Relaxed structures: Pb2SO5

In Pb2SO5, a fraction x of the Pb atoms was replaced by Ba. Every composition used one cell of 16 atoms with 4 of these sites, and the atoms and the lattice relaxed.

Pb2SO5 (C2/m), relaxed in PBE (Quantum ESPRESSO):
{"group": "C2/m", "cell": {"a": 14.0, "b": 5.802, "c": 7.196, "beta": 114.66}, "sites": [["O", "4g", 0, 0.2527, 0], ["O", "4i", 0.1132, 0, 0.4296], ["O", "4i", 0.2112, 0.5, 0.2821], ["O", "8j", 0.1446, 0.2107, 0.7464], ["Pb", "4i", 0.0268, 0.5, 0.2687], ["Pb", "4i", 0.1447, 0, 0.0958], ["S", "4i", 0.1721, 0, 0.6574]]}

Pb2SO5 (C2/m), relaxed in r2SCAN (VASP):
{"group": "C2/m", "cell": {"a": 13.691, "b": 5.667, "c": 7.03, "beta": 115.19}, "sites": [["O", "4g", 0, 0.2526, 0], ["O", "4i", 0.1049, 0, 0.4276], ["O", "4i", 0.2145, 0.5, 0.2882], ["O", "8j", 0.1425, 0.2125, 0.7512], ["Pb", "4i", 0.026, 0.5, 0.2737], ["Pb", "4i", 0.1469, 0, 0.105], ["S", "4i", 0.1682, 0, 0.6582]]}

Pb2SO5 (C2/m), relaxed in PW91 (SIESTA):
{"group": "C2/m", "cell": {"a": 14.09, "b": 5.771, "c": 7.205, "beta": 115.6}, "sites": [["O", "4g", 0, 0.2524, 0], ["O", "4i", 0.1071, 0, 0.4276], ["O", "4i", 0.2117, 0.5, 0.2818], ["O", "8j", 0.145, 0.2154, 0.7523], ["Pb", "4i", 0.0263, 0.5, 0.2734], ["Pb", "4i", 0.1476, 0, 0.1019], ["S", "4i", 0.1707, 0, 0.6595]]}

BaPb3S2O10 (Cm), relaxed in PW91 (SIESTA):
{"group": "Cm", "cell": {"a": 14.157, "b": 5.813, "c": 7.44, "beta": 116.37}, "sites": [["Ba", "2a", 0.4621, 0, 0.6765], ["O", "2a", 0.1212, 0, 0.4232], ["O", "2a", 0.2124, 0.5, 0.2498], ["O", "2a", 0.2867, 0, 0.7454], ["O", "2a", 0.3718, 0.5, 0.5871], ["O", "4b", 0.001, 0.2462, 0.9992], ["O", "4b", 0.13, 0.2131, 0.7217], ["O", "4b", 0.3721, 0.2845, 0.3001], ["Pb", "2a", 0.0373, 0.5, 0.2547], ["Pb", "2a", 0.1429, 0, 0.0815], ["Pb", "2a", 0.3598, 0.5, 0.9288], ["S", "2a", 0.1669, 0, 0.65], ["S", "2a", 0.3326, 0.5, 0.3611]]}

BaPbSO5 (Cm), relaxed in r2SCAN (VASP):
{"group": "Cm", "cell": {"a": 14.025, "b": 5.817, "c": 7.256, "beta": 115.4}, "sites": [["Ba", "2a", 0.0243, 0.5, 0.3113], ["Ba", "2a", 0.3335, 0.5, 0.8795], ["O", "2a", 0.1124, 0, 0.4119], ["O", "2a", 0.2245, 0.5, 0.3382], ["O", "2a", 0.2878, 0, 0.7], ["O", "2a", 0.4075, 0.5, 0.577], ["O", "4b", 0.0007, 0.253, 0.0002], ["O", "4b", 0.1451, 0.2107, 0.7187], ["O", "4b", 0.3519, 0.2941, 0.2553], ["Pb", "2a", 0.1318, 0, 0.0815], ["Pb", "2a", 0.4767, 0, 0.757], ["S", "2a", 0.172, 0, 0.6362], ["S", "2a", 0.3342, 0.5, 0.3587]]}

BaPbSO5 (Cm), relaxed in PW91 (SIESTA):
{"group": "Cm", "cell": {"a": 14.307, "b": 5.872, "c": 7.382, "beta": 115.36}, "sites": [["Ba", "2a", 0.0245, 0.5, 0.3092], ["Ba", "2a", 0.3355, 0.5, 0.8806], ["O", "2a", 0.1101, 0, 0.4181], ["O", "2a", 0.2185, 0.5, 0.3172], ["O", "2a", 0.2894, 0, 0.7007], ["O", "2a", 0.4011, 0.5, 0.5707], ["O", "4b", 0.0008, 0.2519, 0.0035], ["O", "4b", 0.1487, 0.2147, 0.7304], ["O", "4b", 0.3508, 0.2898, 0.2474], ["Pb", "2a", 0.1353, 0, 0.0874], ["Pb", "2a", 0.4806, 0, 0.7613], ["S", "2a", 0.174, 0, 0.6434], ["S", "2a", 0.3306, 0.5, 0.3488]]}

Ba3PbS2O10 (Cm), relaxed in PW91 (SIESTA):
{"group": "Cm", "cell": {"a": 14.428, "b": 5.966, "c": 7.313, "beta": 114.97}, "sites": [["Ba", "2a", 0.017, 0.5, 0.3036], ["Ba", "2a", 0.1584, 0, 0.1216], ["Ba", "2a", 0.3422, 0.5, 0.8694], ["O", "2a", 0.0948, 0, 0.433], ["O", "2a", 0.2149, 0.5, 0.3212], ["O", "2a", 0.2814, 0, 0.6451], ["O", "2a", 0.4, 0.5, 0.5544], ["O", "4b", 0.1654, 0.2086, 0.7587], ["O", "4b", 0.3382, 0.2921, 0.2285], ["O", "4b", 0.4995, 0.2461, 0.0079], ["Pb", "2a", 0.4849, 0, 0.7756], ["S", "2a", 0.1763, 0, 0.6481], ["S", "2a", 0.3239, 0.5, 0.3378]]}

Ba2SO5 (C2/m), relaxed in PW91 (SIESTA):
{"group": "C2/m", "cell": {"a": 14.551, "b": 5.905, "c": 7.586, "beta": 116.09}, "sites": [["Ba", "4i", 0.0229, 0.5, 0.2718], ["Ba", "4i", 0.1521, 0, 0.1051], ["O", "4g", 0, 0.2513, 0], ["O", "4i", 0.1066, 0, 0.4334], ["O", "4i", 0.2158, 0.5, 0.2981], ["O", "8j", 0.1483, 0.2116, 0.7442], ["S", "4i", 0.1712, 0, 0.653]]}
